Relaxed structures: CdSnPSb

In CdSnPSb, one Sn atom in 8 was replaced by Pb or Bi. All runs used one cell of 32 atoms, in which the atoms and the lattice relaxed.

CdSnPSb (I212121), relaxed in PBEsol:
{"group": "I2_12_12_1", "cell": {"a": 6.111, "b": 6.252, "c": 12.284}, "sites": [["Cd", "4c", 0, 0.25, 0.6029], ["P", "4b", 0.25, 0.4866, 0], ["Sb", "4a", 0.2325, 0, 0.75], ["Sn", "4c", 0, 0.25, 0.1176]]}

CdSnPSb (I212121), relaxed in HSE06:
{"group": "I2_12_12_1", "cell": {"a": 6.165, "b": 6.291, "c": 12.325}, "sites": [["Cd", "4c", 0, 0.25, 0.6052], ["P", "4b", 0.25, 0.483, 0], ["Sb", "4a", 0.2396, 0, 0.75], ["Sn", "4c", 0, 0.25, 0.1166]]}

CdSnPSb (I212121), relaxed in r2SCAN0:
{"group": "I2_12_12_1", "cell": {"a": 6.133, "b": 6.259, "c": 12.248}, "sites": [["Cd", "4c", 0, 0.25, 0.6055], ["P", "4b", 0.25, 0.4825, 0], ["Sb", "4a", 0.2406, 0, 0.75], ["Sn", "4c", 0, 0.25, 0.1166]]}

Pb substituting for Sn in CdSnPSb (I212121), 1 in 8, relaxed in r2SCAN:
32
Lattice="6.1703 -6.3026 0 6.1825 6.3145 0 -6.1764 -0.0059 12.3798" pbc="T T T"
Cd 6.175 -1.571 1.263
Cd 6.181 4.737 1.271
Pb 3.09 1.58 1.478
Sn 9.266 1.586 1.452
Sb -1.464 -0.008 3.091
Sb 7.643 3.168 3.091
Sb 7.594 -3.097 3.153
Sb 4.756 -0.046 3.153
Sn 3.088 -1.601 4.76
Sn 3.091 4.761 4.76
Cd -0.013 1.563 4.911
Cd 6.192 1.597 4.911
P 4.624 -3.066 6.216
P 1.542 -0.112 6.185
P 7.725 -0.076 6.216
P 4.637 3.272 6.185
Cd 3.09 1.58 7.441
Cd 3.084 -4.728 7.521
Sn -0.002 -1.577 7.638
Sn 6.175 -1.571 7.635
Sb 1.604 -3.151 9.301
Sb -1.607 -0.003 9.301
Sb 4.539 0.011 9.255
Sb 1.64 3.15 9.255
Sn -0.027 -4.744 10.918
Sn 0.024 1.59 10.918
Cd -3.092 -1.595 11.071
Cd 3.089 -1.56 11.071
P -4.67 0.057 12.33
P -1.503 3.091 12.33
P -1.552 -3.262 12.378
P 1.549 0.108 12.378

Pb substituting for Sn in CdSnPSb (I212121), 1 in 8, relaxed in PBEsol:
32
Lattice="6.1113 -6.2531 0 6.125 6.2665 0 -6.1182 -0.0067 12.3282" pbc="T T T"
Cd 6.116 -1.558 1.235
Cd 6.123 4.702 1.249
Pb 3.061 1.568 1.487
Sn 9.179 1.575 1.456
Sb 7.487 -3.068 3.138
Sb -1.419 -0.009 3.078
Sb 4.746 -0.049 3.138
Sb 7.54 3.146 3.078
Sn 3.061 -1.589 4.73
Sn 3.061 4.725 4.73
Cd -0.012 1.551 4.905
Cd 6.133 1.585 4.905
P 4.58 -3.059 6.19
P 1.529 -0.095 6.158
P 7.652 -0.058 6.19
P 4.593 3.231 6.158
Cd 3.061 1.568 7.395
Cd 3.054 -4.692 7.475
Sn -0.002 -1.565 7.614
Sn 6.116 -1.558 7.611
Sb 4.467 0.011 9.217
Sb 1.655 3.125 9.217
Sb 1.618 -3.126 9.262
Sb -1.622 -0.004 9.262
Sn -0.025 -4.709 10.864
Sn 0.021 1.579 10.864
Cd -3.063 -1.583 11.041
Cd 3.06 -1.547 11.041
P -1.539 -3.224 12.325
P -4.621 0.044 12.283
P 1.535 0.094 12.325
P -1.494 3.079 12.283

Pb substituting for Sn in CdSnPSb (I212121), 1 in 8, relaxed in HSE06:
32
Lattice="6.173 -6.2855 0 6.1851 6.2972 0 -6.179 -0.0059 12.3475" pbc="T T T"
Cd 6.178 -1.567 1.262
Cd 6.184 4.724 1.278
Sn 9.27 1.582 1.448
Pb 3.091 1.576 1.48
Sb 7.607 -3.089 3.138
Sb -1.478 -0.009 3.084
Sb 4.748 -0.045 3.138
Sb 7.661 3.161 3.084
Sn 3.091 -1.593 4.747
Sn 3.091 4.744 4.747
Cd -0.016 1.56 4.886
Cd 6.198 1.591 4.886
P 4.626 -3.047 6.199
P 1.543 -0.117 6.168
P 7.729 -0.087 6.199
P 4.639 3.269 6.168
Cd 3.091 1.576 7.439
Cd 3.085 -4.716 7.512
Sn -0.002 -1.573 7.615
Sn 6.178 -1.567 7.615
Sb 4.558 0.011 9.236
Sb 1.624 3.141 9.236
Sb 1.591 -3.142 9.274
Sb -1.594 -0.003 9.274
Sn -0.023 -4.73 10.893
Sn 0.02 1.584 10.893
Cd -3.094 -1.587 11.03
Cd 3.091 -1.558 11.03
P -1.554 -3.262 12.343
P -4.665 0.072 12.305
P 1.551 0.117 12.343
P -1.511 3.068 12.305

Pb substituting for Sn in CdSnPSb (I212121), 1 in 8, relaxed in r2SCAN0:
32
Lattice="6.1426 -6.2606 0 6.1475 6.2652 0 -6.1451 -0.0023 12.2879" pbc="T T T"
Cd 6.144 -1.563 1.265
Cd 6.147 4.699 1.282
Sn 9.218 1.569 1.438
Pb 3.073 1.567 1.467
Sb 7.578 -3.082 3.12
Sb -1.477 -0.005 3.069
Sb 4.711 -0.045 3.12
Sb 7.623 3.139 3.069
Sn 3.074 -1.588 4.727
Sn 3.073 4.722 4.727
Cd -0.013 1.555 4.859
Cd 6.159 1.579 4.859
P 1.534 -0.118 6.138
P 4.612 3.252 6.138
P 4.603 -3.035 6.167
P 7.686 -0.091 6.167
Cd 3.073 1.567 7.408
Cd 3.071 -4.696 7.478
Sn -0.001 -1.566 7.577
Sn 6.144 -1.563 7.576
Sb 1.578 -3.129 9.228
Sb -1.579 -0.002 9.228
Sb 4.539 0.007 9.19
Sb 1.608 3.127 9.19
Sn -0.021 -4.708 10.844
Sn 0.02 1.577 10.844
Cd -3.075 -1.578 10.975
Cd 3.074 -1.554 10.975
P -4.64 0.075 12.246
P -1.504 3.055 12.246
P -1.544 -3.247 12.284
P 1.543 0.115 12.284

Bi substituting for Sn in CdSnPSb (I212121), 1 in 8, relaxed in r2SCAN:
32
Lattice="6.1711 -6.2803 0 6.225 6.3327 0 -6.1981 -0.0262 12.4078" pbc="T T T"
P 4.619 -3.239 0
P 7.764 0.139 0
Cd 6.191 -1.55 1.251
Cd 6.218 4.756 1.318
Bi 3.106 1.59 1.412
Sn 9.304 1.616 1.454
Sb -1.478 -0.004 3.113
Sb 7.689 3.183 3.113
Sb 7.598 -3.049 3.188
Sb 4.785 -0.052 3.188
Sn 3.094 -1.604 4.784
Sn 3.118 4.783 4.784
Cd -0.017 1.563 4.932
Cd 6.228 1.616 4.932
P 1.537 -0.116 6.199
P 4.674 3.296 6.199
P 4.627 -3.057 6.253
P 7.756 -0.044 6.253
Cd 3.106 1.59 7.41
Cd 3.079 -4.717 7.558
Sn -0.007 -1.577 7.67
Sn 6.191 -1.55 7.656
Sb 4.529 0.03 9.245
Sb 1.683 3.149 9.245
Sb 1.586 -3.16 9.346
Sb -1.599 0.006 9.346
Sn -0.084 -4.759 10.927
Sn 0.07 1.606 10.927
Cd -3.116 -1.608 11.079
Cd 3.102 -1.545 11.079
P -4.76 -0.014 12.332
P -1.425 3.141 12.332

Bi substituting for Sn in CdSnPSb (I212121), 1 in 8, relaxed in PBEsol:
32
Lattice="6.1112 -6.2335 0 6.1616 6.2825 0 -6.1364 -0.0245 12.3598" pbc="T T T"
Cd 6.13 -1.54 1.182
Cd 6.155 4.718 1.288
Bi 3.074 1.577 1.457
Sn 9.211 1.601 1.461
Sb -1.43 -0.007 3.1
Sb 7.579 3.16 3.1
Sb 7.463 -2.994 3.172
Sb 4.798 -0.086 3.172
Sn 3.069 -1.595 4.756
Sn 3.08 4.749 4.756
Cd -0.014 1.554 4.924
Cd 6.163 1.599 4.924
P 4.58 -3.055 6.233
P 1.528 -0.095 6.171
P 7.68 -0.025 6.233
P 4.621 3.249 6.171
Cd 3.074 1.577 7.381
Cd 3.049 -4.681 7.519
Sn -0.006 -1.564 7.637
Sn 6.13 -1.54 7.632
Sb 4.459 0.023 9.22
Sb 1.69 3.131 9.22
Sb 1.599 -3.13 9.305
Sb -1.611 0.001 9.305
Sn -0.072 -4.72 10.877
Sn 0.06 1.591 10.877
Cd -3.083 -1.588 11.055
Cd 3.071 -1.541 11.055
P -4.688 -0.006 12.297
P -1.435 3.11 12.297
P -1.568 -3.231 12.35
P 1.555 0.102 12.35

Bi substituting for Sn in CdSnPSb (I212121), 1 in 8, relaxed in HSE06:
32
Lattice="6.1633 -6.272 0 6.2162 6.3234 0 -6.1898 -0.0257 12.4143" pbc="T T T"
P 4.613 -3.242 -0.001
P 7.753 0.145 -0.001
Cd 6.183 -1.549 1.264
Cd 6.21 4.749 1.322
Bi 3.101 1.587 1.414
Sn 9.291 1.613 1.452
Sb -1.488 -0.006 3.113
Sb 7.691 3.181 3.113
Sb 7.6 -3.045 3.191
Sb 4.766 -0.053 3.191
Sn 3.09 -1.602 4.791
Sn 3.113 4.776 4.791
Cd -0.021 1.561 4.922
Cd 6.224 1.613 4.922
P 1.535 -0.121 6.201
P 4.668 3.296 6.201
P 4.62 -3.048 6.258
P 7.747 -0.05 6.258
Cd 3.101 1.587 7.426
Cd 3.075 -4.71 7.579
Sn -0.007 -1.574 7.668
Sn 6.183 -1.549 7.654
Sb 4.537 0.032 9.251
Sb 1.666 3.143 9.251
Sb 1.571 -3.153 9.351
Sb -1.584 0.004 9.351
Sn -0.082 -4.752 10.938
Sn 0.069 1.603 10.938
Cd -3.113 -1.608 11.073
Cd 3.1 -1.54 11.073
P -4.749 -0.005 12.339
P -1.427 3.128 12.339
